Crystal record: Sc3B4 (Immm)

Sc3B4 was modelled from Ti3B4 (Immm) by replacing Ti by Sc.

Structure relaxed by r2SCAN in our DFT code. Also run on that structure: the hybrid HSE06 (our DFT code). Relaxed separately: PBEsol (our DFT code) and the machine-learned potential PET-OMAD-S.

Computing times, on virtual CPUs of a shared AMD EPYC server
Method | k-points | One run
r2SCAN (our DFT code) | 11×11×11 | 71 s on 1 CPU
PBEsol (our DFT code) | 11×11×11 | 36 s on 1 CPU
rSCAN (VASP) | 11×11×11 | not given
HSE06 (our DFT code) | 9×9×9 | 40 s on 6 CPUs
PET-OMAD-S | n/a | under 1 s on 1 CPU
One run is the wall time to compute the 7-atom cell from scratch, at fixed geometry with those k-points, plus any analysis of its bands, orbitals and charges, which differs between methods.

The resistivity is only the part that phonons cause in a perfect, ordered crystal, by the Boltzmann equation with harmonic phonons and no thermal expansion. In tests, half of 74 compounds measured 1.1 to 2 times r2SCAN's value, or 1.2 to 2.1 times PBEsol's, in part from their defects. A quarter measured more, carbides often several times as much, and a few about a third less than was computed. The mean over directions is the inverse of the mean conductivity, and is near a polycrystal's value. HSE06 tends to make a metal's bands too wide and its moments too large, so a GGA is often nearer to measurement. The density of states is a broadened average over interpolated bands, and can be 20% or more from the value at the Fermi level itself.

Orthorhombic, Immm (No. 71), with a = 3.164 Å, b = 3.548 Å, c = 14.914 Å
B 4i (0, 0, 0.4388), 4j (0, 1/2, 0.1214)
Sc 2a (0, 0, 0), 4j (1/2, 0, 0.1771)

Property | r2SCAN | HSE06 | PBEsol | PET-OMAD-S
Formation energy (eV/atom) | −0.717 | n/a | −0.697 | −0.688
Volume per atom (Å³) | 11.96 | n/a | 11.67 | 11.71
Resistivity from phonons at 300 K (mean over directions), in μΩ cm | 34.0 | n/a | 29.6 | n/a
Bulk modulus (GPa) | n/a | n/a | 135 | 130
Density of states at E_F (states/eV per atom) | 0.52 | 0.34 | 0.56 | n/a
Shear modulus (GPa) | n/a | n/a | 120 | 102
Debye temperature from elasticity (K) | n/a | n/a | 831 | 768
Highest phonon at Γ (cm⁻¹) | n/a | n/a | 790 | 758

It has no band gap in r2SCAN, and the states at the Fermi level are mainly Sc d. It has none in HSE06 either.

At 0 K, r2SCAN finds no imaginary vibration in a supercell of 448 atoms.